Relaxed structures: CsKMg2Sb2

In CsKMg2Sb2, a fraction x of the Sb atoms was replaced by As. Every composition used one cell of 12 atoms with 4 of these sites, and the atoms and the lattice relaxed.

CsKMg2Sb2 (P4mm), relaxed in LDA (VASP):
{"group": "P4mm", "cell": {"a": 4.783, "c": 8.51}, "sites": [["Cs", "1a", 0, 0, 0.0005], ["K", "1b", 0.5, 0.5, 0.3038], ["Mg", "2c", 0, 0.5, 0.6367], ["Sb", "1a", 0, 0, 0.4436], ["Sb", "1b", 0.5, 0.5, 0.8261]]}

CsKMg2Sb2 (P4mm), relaxed in r2SCAN+SOC (our DFT code):
{"group": "P4mm", "cell": {"a": 4.875, "c": 8.853}, "sites": [["Cs", "1a", 0, 0, 0.0009], ["K", "1b", 0.5, 0.5, 0.3119], ["Mg", "2c", 0, 0.5, 0.6352], ["Sb", "1a", 0, 0, 0.4488], ["Sb", "1b", 0.5, 0.5, 0.8154]]}

CsKMg2Sb2 (P4mm), relaxed in mBEEF (VASP):
{"group": "P4mm", "cell": {"a": 4.868, "c": 8.961}, "sites": [["Cs", "1b", 0.5, 0.5, 0.9999], ["K", "1a", 0, 0, 0.3163], ["Mg", "2c", 0, 0.5, 0.6345], ["Sb", "1a", 0, 0, 0.8124], ["Sb", "1b", 0.5, 0.5, 0.4497]]}

CsKMg2Sb2 (P4mm), relaxed in ωB97X (VASP):
{"group": "P4mm", "cell": {"a": 4.862, "c": 8.981}, "sites": [["Cs", "1a", 0, 0, 0.9999], ["K", "1b", 0.5, 0.5, 0.321], ["Mg", "2c", 0, 0.5, 0.6337], ["Sb", "1a", 0, 0, 0.4473], ["Sb", "1b", 0.5, 0.5, 0.8117]]}

Cs2K2Mg4Sb3As (I4mm), relaxed in r2SCAN+SOC (our DFT code):
{"group": "I4mm", "cell": {"a": 6.808, "c": 17.419}, "sites": [["As", "2a", 0, 0, 0.2326], ["Cs", "2a", 0, 0, 0.0056], ["Cs", "2a", 0, 0, 0.5], ["K", "4b", 0, 0.5, 0.1547], ["Mg", "8c", 0.2433, 0.2433, 0.3155], ["Sb", "2a", 0, 0, 0.7219], ["Sb", "4b", 0, 0.5, 0.408]]}

Cs2K2Mg4Sb3As (I4mm), relaxed in ωB97X (VASP):
{"group": "I4mm", "cell": {"a": 6.788, "c": 17.671}, "sites": [["As", "2a", 0, 0, 0.2318], ["Cs", "2a", 0, 0, 0.0054], ["Cs", "2a", 0, 0, 0.4994], ["K", "4b", 0, 0.5, 0.1594], ["Mg", "8c", 0.2427, 0.2427, 0.3148], ["Sb", "2a", 0, 0, 0.7209], ["Sb", "4b", 0, 0.5, 0.406]]}

CsKMg2SbAs (Imm2), relaxed in LDA (VASP):
{"group": "Imm2", "cell": {"a": 6.568, "b": 6.605, "c": 16.681}, "sites": [["As", "2a", 0, 0, 0.7701], ["As", "2b", 0, 0.5, 0.0954], ["Cs", "2a", 0, 0, 0.5018], ["Cs", "2a", 0, 0, 0.9951], ["K", "2b", 0, 0.5, 0.3502], ["K", "2b", 0, 0.5, 0.8452], ["Mg", "8e", 0.2494, 0.2624, 0.182], ["Sb", "2a", 0, 0, 0.2805], ["Sb", "2b", 0, 0.5, 0.5864]]}

CsKMg2SbAs (Imm2), relaxed in r2SCAN+SOC (our DFT code):
{"group": "Imm2", "cell": {"a": 6.689, "b": 6.725, "c": 17.37}, "sites": [["As", "2a", 0, 0, 0.7669], ["As", "2b", 0, 0.5, 0.1012], ["Cs", "2a", 0, 0, 0.5015], ["Cs", "2a", 0, 0, 0.996], ["K", "2b", 0, 0.5, 0.3466], ["K", "2b", 0, 0.5, 0.8403], ["Mg", "8e", 0.2494, 0.2627, 0.1827], ["Sb", "2a", 0, 0, 0.2782], ["Sb", "2b", 0, 0.5, 0.5912]]}

CsKMg2SbAs (Imm2), relaxed in mBEEF (VASP):
{"group": "Imm2", "cell": {"a": 6.674, "b": 6.712, "c": 17.618}, "sites": [["As", "2a", 0, 0, 0.7664], ["As", "2b", 0, 0.5, 0.103], ["Cs", "2a", 0, 0, 0.5019], ["Cs", "2a", 0, 0, 0.9973], ["K", "2b", 0, 0.5, 0.3444], ["K", "2b", 0, 0.5, 0.8374], ["Mg", "8e", 0.2494, 0.2636, 0.183], ["Sb", "2a", 0, 0, 0.2774], ["Sb", "2b", 0, 0.5, 0.5928]]}

CsKMg2SbAs (Imm2), relaxed in ωB97X (VASP):
{"group": "Imm2", "cell": {"a": 6.671, "b": 6.713, "c": 17.592}, "sites": [["As", "2a", 0, 0, 0.7673], ["As", "2b", 0, 0.5, 0.1031], ["Cs", "2a", 0, 0, 0.5025], ["Cs", "2a", 0, 0, 0.9963], ["K", "2b", 0, 0.5, 0.3426], ["K", "2b", 0, 0.5, 0.8353], ["Mg", "8e", 0.2493, 0.2637, 0.1833], ["Sb", "2a", 0, 0, 0.279], ["Sb", "2b", 0, 0.5, 0.593]]}

Cs2K2Mg4SbAs3 (I4mm), relaxed in r2SCAN+SOC (our DFT code):
{"group": "I4mm", "cell": {"a": 6.604, "c": 17.023}, "sites": [["As", "2a", 0, 0, 0.3995], ["As", "4b", 0, 0.5, 0.229], ["Cs", "4b", 0, 0.5, 0.0044], ["K", "2a", 0, 0, 0.1524], ["K", "2a", 0, 0, 0.6581], ["Mg", "8c", 0.2438, 0.2438, 0.3152], ["Sb", "2a", 0, 0, 0.9097]]}

Cs2K2Mg4SbAs3 (I4mm), relaxed in ωB97X (VASP):
{"group": "I4mm", "cell": {"a": 6.584, "c": 17.237}, "sites": [["As", "2a", 0, 0, 0.3976], ["As", "4b", 0, 0.5, 0.2284], ["Cs", "4b", 0, 0.5, 0.0042], ["K", "2a", 0, 0, 0.1563], ["K", "2a", 0, 0, 0.6627], ["Mg", "8c", 0.2434, 0.2434, 0.3145], ["Sb", "2a", 0, 0, 0.9079]]}

CsKMg2As2 (P4mm), relaxed in LDA (VASP):
{"group": "P4mm", "cell": {"a": 4.508, "c": 8.101}, "sites": [["As", "1a", 0, 0, 0.4527], ["As", "1b", 0.5, 0.5, 0.8155], ["Cs", "1a", 0, 0, 0.0059], ["K", "1b", 0.5, 0.5, 0.301], ["Mg", "2c", 0, 0.5, 0.6361]]}

CsKMg2As2 (P4mm), relaxed in r2SCAN+SOC (our DFT code):
{"group": "P4mm", "cell": {"a": 4.585, "c": 8.43}, "sites": [["As", "1a", 0, 0, 0.4581], ["As", "1b", 0.5, 0.5, 0.8051], ["Cs", "1a", 0, 0, 0.0048], ["K", "1b", 0.5, 0.5, 0.3098], ["Mg", "2c", 0, 0.5, 0.6349]]}

CsKMg2As2 (P4mm), relaxed in mBEEF (VASP):
{"group": "P4mm", "cell": {"a": 4.573, "c": 8.575}, "sites": [["As", "1a", 0, 0, 0.4598], ["As", "1b", 0.5, 0.5, 0.801], ["Cs", "1a", 0, 0, 0.0026], ["K", "1b", 0.5, 0.5, 0.3156], ["Mg", "2c", 0, 0.5, 0.6342]]}

CsKMg2As2 (P4mm), relaxed in ωB97X (VASP):
{"group": "P4mm", "cell": {"a": 4.574, "c": 8.539}, "sites": [["As", "1a", 0, 0, 0.4574], ["As", "1b", 0.5, 0.5, 0.8009], ["Cs", "1a", 0, 0, 0.003], ["K", "1b", 0.5, 0.5, 0.319], ["Mg", "2c", 0, 0.5, 0.6336]]}
